Relaxed structures: ZnS

Biaxial strain was applied to ZnS in the (0001) plane. Positive strain is tensile. The atoms and the rest of the lattice relaxed, so that the only stress is the imposed one.

ZnS (R3m), relaxed in AM05+U (VASP):
{"group": "R3m", "cell": {"a": 3.764, "c": 46.227}, "sites": [["S", "3a", 0, 0, 0.05], ["S", "3a", 0, 0, 0.1833], ["S", "3a", 0, 0, 0.3166], ["S", "3a", 0, 0, 0.45], ["S", "3a", 0, 0, 0.5834], ["Zn", "3a", 0, 0, 0.1334], ["Zn", "3a", 0, 0, 0.2667], ["Zn", "3a", 0, 0, 0.4], ["Zn", "3a", 0, 0, 0.5334], ["Zn", "3a", 0, 0, 0]]}

ZnS (R3m), -0.8% biaxial strain in the (0001) plane, relaxed in r2SCAN (our DFT code):
{"group": "R3m", "cell": {"a": 3.777, "c": 47.03}, "sites": [["S", "3a", 0, 0, 0.4168], ["S", "3a", 0, 0, 0.5502], ["S", "3a", 0, 0, 0.6836], ["S", "3a", 0, 0, 0.8168], ["S", "3a", 0, 0, 0.9502], ["Zn", "3a", 0, 0, 0.4664], ["Zn", "3a", 0, 0, 0.5998], ["Zn", "3a", 0, 0, 0.7331], ["Zn", "3a", 0, 0, 0.8665], ["Zn", "3a", 0, 0, 0.9999]]}

ZnS (R3m), -0.8% biaxial strain in the (0001) plane, relaxed in PBEsol (our DFT code):
{"group": "R3m", "cell": {"a": 3.753, "c": 46.755}, "sites": [["S", "3a", 0, 0, 0.4168], ["S", "3a", 0, 0, 0.5502], ["S", "3a", 0, 0, 0.6836], ["S", "3a", 0, 0, 0.8169], ["S", "3a", 0, 0, 0.9503], ["Zn", "3a", 0, 0, 0.4664], ["Zn", "3a", 0, 0, 0.5998], ["Zn", "3a", 0, 0, 0.7331], ["Zn", "3a", 0, 0, 0.8664], ["Zn", "3a", 0, 0, 0.9999]]}

ZnS (R3m), -0.8% biaxial strain in the (0001) plane, relaxed in AM05+U (VASP):
{"group": "R3m", "cell": {"a": 3.734, "c": 46.441}, "sites": [["S", "3a", 0, 0, 0.0498], ["S", "3a", 0, 0, 0.1832], ["S", "3a", 0, 0, 0.3164], ["S", "3a", 0, 0, 0.4498], ["S", "3a", 0, 0, 0.5832], ["Zn", "3a", 0, 0, 0.0001], ["Zn", "3a", 0, 0, 0.1335], ["Zn", "3a", 0, 0, 0.2668], ["Zn", "3a", 0, 0, 0.4002], ["Zn", "3a", 0, 0, 0.5335]]}

ZnS (R3m), +0.8% biaxial strain in the (0001) plane, relaxed in r2SCAN (our DFT code):
{"group": "R3m", "cell": {"a": 3.837, "c": 46.584}, "sites": [["S", "3a", 0, 0, 0.0501], ["S", "3a", 0, 0, 0.1835], ["S", "3a", 0, 0, 0.3167], ["S", "3a", 0, 0, 0.4501], ["S", "3a", 0, 0, 0.5835], ["Zn", "3a", 0, 0, 0.1332], ["Zn", "3a", 0, 0, 0.2665], ["Zn", "3a", 0, 0, 0.3999], ["Zn", "3a", 0, 0, 0.5333], ["Zn", "3a", 0, 0, 0.9998]]}

ZnS (R3m), +0.8% biaxial strain in the (0001) plane, relaxed in PBEsol (our DFT code):
{"group": "R3m", "cell": {"a": 3.814, "c": 46.292}, "sites": [["S", "3a", 0, 0, 0.4165], ["S", "3a", 0, 0, 0.5499], ["S", "3a", 0, 0, 0.6833], ["S", "3a", 0, 0, 0.8165], ["S", "3a", 0, 0, 0.9499], ["Zn", "3a", 0, 0, 0.0002], ["Zn", "3a", 0, 0, 0.4667], ["Zn", "3a", 0, 0, 0.6001], ["Zn", "3a", 0, 0, 0.7335], ["Zn", "3a", 0, 0, 0.8668]]}

ZnS (R3m), +0.8% biaxial strain in the (0001) plane, relaxed in AM05+U (VASP):
{"group": "R3m", "cell": {"a": 3.794, "c": 46.014}, "sites": [["S", "3a", 0, 0, 0.0501], ["S", "3a", 0, 0, 0.1835], ["S", "3a", 0, 0, 0.3167], ["S", "3a", 0, 0, 0.4501], ["S", "3a", 0, 0, 0.5835], ["Zn", "3a", 0, 0, 0.1332], ["Zn", "3a", 0, 0, 0.2665], ["Zn", "3a", 0, 0, 0.3998], ["Zn", "3a", 0, 0, 0.5333], ["Zn", "3a", 0, 0, 0.9998]]}

ZnS (R3m), +1.6% biaxial strain in the (0001) plane, relaxed in r2SCAN (our DFT code):
{"group": "R3m", "cell": {"a": 3.868, "c": 46.368}, "sites": [["S", "3a", 0, 0, 0.0502], ["S", "3a", 0, 0, 0.1836], ["S", "3a", 0, 0, 0.3168], ["S", "3a", 0, 0, 0.4502], ["S", "3a", 0, 0, 0.5837], ["Zn", "3a", 0, 0, 0.1331], ["Zn", "3a", 0, 0, 0.2664], ["Zn", "3a", 0, 0, 0.3997], ["Zn", "3a", 0, 0, 0.5331], ["Zn", "3a", 0, 0, 0.9997]]}

ZnS (R3m), +1.6% biaxial strain in the (0001) plane, relaxed in PBEsol (our DFT code):
{"group": "R3m", "cell": {"a": 3.844, "c": 46.068}, "sites": [["S", "3a", 0, 0, 0.0502], ["S", "3a", 0, 0, 0.1836], ["S", "3a", 0, 0, 0.3168], ["S", "3a", 0, 0, 0.4503], ["S", "3a", 0, 0, 0.5837], ["Zn", "3a", 0, 0, 0.1331], ["Zn", "3a", 0, 0, 0.2664], ["Zn", "3a", 0, 0, 0.3997], ["Zn", "3a", 0, 0, 0.5331], ["Zn", "3a", 0, 0, 0.9996]]}

ZnS (R3m), +1.6% biaxial strain in the (0001) plane, relaxed in AM05+U (VASP):
{"group": "R3m", "cell": {"a": 3.824, "c": 45.805}, "sites": [["S", "3a", 0, 0, 0.0502], ["S", "3a", 0, 0, 0.1836], ["S", "3a", 0, 0, 0.3168], ["S", "3a", 0, 0, 0.4503], ["S", "3a", 0, 0, 0.5837], ["Zn", "3a", 0, 0, 0.1331], ["Zn", "3a", 0, 0, 0.2664], ["Zn", "3a", 0, 0, 0.3997], ["Zn", "3a", 0, 0, 0.5331], ["Zn", "3a", 0, 0, 0.9997]]}

ZnS (R3m), +1.6% biaxial strain in the (0001) plane, other dimensions held, relaxed in r2SCAN (our DFT code):
{"group": "R3m", "cell": {"a": 3.868, "c": 46.805}, "sites": [["S", "3a", 0, 0, 0.0501], ["S", "3a", 0, 0, 0.1835], ["S", "3a", 0, 0, 0.3167], ["S", "3a", 0, 0, 0.4501], ["S", "3a", 0, 0, 0.5836], ["Zn", "3a", 0, 0, 0.1332], ["Zn", "3a", 0, 0, 0.2665], ["Zn", "3a", 0, 0, 0.3998], ["Zn", "3a", 0, 0, 0.5333], ["Zn", "3a", 0, 0, 0.9998]]}

ZnS (R3m), +1.6% biaxial strain in the (0001) plane, other dimensions held, relaxed in PBEsol (our DFT code):
{"group": "R3m", "cell": {"a": 3.844, "c": 46.522}, "sites": [["S", "3a", 0, 0, 0.0501], ["S", "3a", 0, 0, 0.1835], ["S", "3a", 0, 0, 0.3167], ["S", "3a", 0, 0, 0.4501], ["S", "3a", 0, 0, 0.5836], ["Zn", "3a", 0, 0, 0.1332], ["Zn", "3a", 0, 0, 0.2665], ["Zn", "3a", 0, 0, 0.3998], ["Zn", "3a", 0, 0, 0.5332], ["Zn", "3a", 0, 0, 0.9998]]}

ZnS (R3m), +1.6% biaxial strain in the (0001) plane, other dimensions held, relaxed in AM05+U (VASP):
{"group": "R3m", "cell": {"a": 3.824, "c": 46.228}, "sites": [["S", "3a", 0, 0, 0.0501], ["S", "3a", 0, 0, 0.1835], ["S", "3a", 0, 0, 0.3167], ["S", "3a", 0, 0, 0.4502], ["S", "3a", 0, 0, 0.5836], ["Zn", "3a", 0, 0, 0.1332], ["Zn", "3a", 0, 0, 0.2665], ["Zn", "3a", 0, 0, 0.3998], ["Zn", "3a", 0, 0, 0.5332], ["Zn", "3a", 0, 0, 0.9998]]}
